Relaxed structures: Zn2Ga3AlO8

In Zn2Ga3AlO8, every Al atom was replaced by Sc or In. Each began in the structure of Zn2Ga3AlO8, and the atoms and the lattice relaxed within its symmetry.

Zn2Ga3ScO8 (R-3m), held on the lattice of Zn2Ga3AlO8, relaxed in r2SCAN:
{"group": "R-3m", "cell": {"a": 5.862, "c": 14.243}, "sites": [["Ga", "9e", 0, 0.5, 0], ["O", "6c", 0, 0, 0.2601], ["O", "18h", 0.0219, 0.5109, 0.2579], ["Sc", "3b", 0, 0, 0.5], ["Zn", "6c", 0, 0, 0.1228]]}

Zn2Ga3ScO8 (R-3m), held on the lattice of Zn2Ga3AlO8, relaxed in PBEsol:
{"group": "R-3m", "cell": {"a": 5.87, "c": 14.264}, "sites": [["Ga", "9e", 0, 0.5, 0], ["O", "6c", 0, 0, 0.26], ["O", "18h", 0.0217, 0.5108, 0.2574], ["Sc", "3b", 0, 0, 0.5], ["Zn", "6c", 0, 0, 0.1228]]}
